Computed properties of AuInMn3O8 (Cm)

The starting structure is that of Cd2Mn3O8 (C2/m), with Cd replaced by equal parts of Au and In in one ordered arrangement.

VASP relaxed the cell in PBEsol, with PBE PAW potentials (O, Mn_pv, In_d, Au), a 520 eV cutoff, Gaussian smearing of 0.1 eV. That geometry also served for r2SCAN (VASP). A copy was also relaxed with the machine-learned potential SevenNet-0.

Computing times, on virtual CPUs of a shared server
Method | k-points | One run
PBEsol (VASP) | 7×7×7 | 3.3 min on 16 CPUs
r2SCAN (VASP) | 7×7×7 | 6.9 min on 16 CPUs
SevenNet-0 | n/a | under 1 s on 1 CPU
One run is the wall time to compute the 13-atom cell from scratch, at fixed geometry with those k-points, plus any analysis of its bands, orbitals and charges, which differs between methods.

A machine-learned potential finds that this structure, once disturbed, distorts and gains at least 55 meV per atom. The formation energy's elemental references include antiferromagnetic fcc Mn. The spins were started parallel, and another order may lie lower.

The crystal is monoclinic (Cm). Its primitive cell in extended XYZ format, in Å:
13
Lattice="5.3524 -2.8802 -0.0544 5.3524 2.8802 -0.0544 -1.6429 0 4.6714" pbc="T T T"
O 5.783 0 2.011
O 3.388 0 2.508
O 0.392 0 1.872
O 8.676 0 2.651
O 4.007 1.622 0.499
O 4.007 -1.622 0.499
O 4.956 1.553 4.149
O 4.956 -1.553 4.149
Mn 10.67 0 -0.079
Mn 4.548 -1.393 2.291
Mn 4.548 1.393 2.291
In 7.467 0 0.676
Au 1.679 0 3.748

Property | PBEsol | SevenNet-0 | r2SCAN
Band gap (eV) | 0.06 | n/a | 0.53
Formation energy (eV/atom) | −1.430 | n/a | n/a
Spin moment per atom (μB) | 0.69 | n/a | 0.69
Volume per atom (Å³) | 11.04 | 11.82 | n/a

The PBEsol gap is so narrow that the bands may be crossed or inverted.

At 0 K, SevenNet-0 finds it unstable, with imaginary vibration at the zone centre (down to 44i cm⁻¹).